Tetragonal Mo8Si3Ge from first principles

Mo8Si3Ge was built from Mo2Si (I4/mcm) by replacing 25% of the Si by Ge in an ordered pattern.

The geometry is from r2SCAN (our DFT code, 500 eV cutoff) under symmetry constraints. Values from the hybrid HSE06 (our DFT code) and PBEsol (our DFT code) follow a separate relaxation.

Computing times, on virtual CPUs of a shared AMD EPYC server
Method | k-points | One run
r2SCAN (our DFT code) | 6×5×5 | 51 s on 1 CPU
PBEsol (our DFT code) | 6×5×5 | 27 s on 1 CPU
r2SCAN-L (VASP) | 6×5×5 | not given
HSE06 (our DFT code) | 6×5×5 | 70 s on 4 CPUs
One run is the wall time to compute the 12-atom cell from scratch, at fixed geometry with those k-points, plus any analysis of its bands, orbitals and charges, which differs between methods.

HSE06 tends to make a metal's bands too wide and its moments too large, so a GGA is often nearer to measurement. The density of states is a broadened average over interpolated bands, and can be 20% or more from the value at the Fermi level itself.

The crystal is tetragonal (P422). Its primitive cell in POSCAR format:
Mo8Si3Ge
1.0
0 -4.9487 0
0 0 -5.9567
5.9567 0 0
Ge Si Mo
1 3 8
Direct
0.75 0 0
0.25 0.5 0.5
0.25 0 0
0.75 0.5 0.5
0.0029 0.6534 0.1584
0.4971 0.1584 0.6534
0.4971 0.8416 0.3466
0.0029 0.3466 0.8416
0.0029 0.1584 0.3466
0.4971 0.6534 0.8416
0.4971 0.3466 0.1584
0.0029 0.8416 0.6534

Formation energy (eV/atom): r2SCAN gives −0.218, HSE06 gives −0.204, PBEsol gives −0.266
Volume per atom (Å³): r2SCAN gives 14.63, HSE06 gives 14.43, PBEsol gives 14.43
Bulk modulus (GPa): HSE06 gives 266, PBEsol gives 254
Density of states within 0.4 eV of E_F (states/eV per atom): r2SCAN gives 0.72, HSE06 gives 0.59, PBEsol gives 0.76
Shear modulus (GPa): PBEsol gives 110
Debye temperature from elasticity (K): PBEsol gives 482

It has no band gap in r2SCAN, and the states at the Fermi level are mainly Mo d. It has none in HSE06 either.

At 0 K, r2SCAN finds no imaginary vibration at the zone centre. Its r2SCAN energy of mixing from Mo2Si and Mo2Ge in the I4/mcm structure is +6 meV/atom.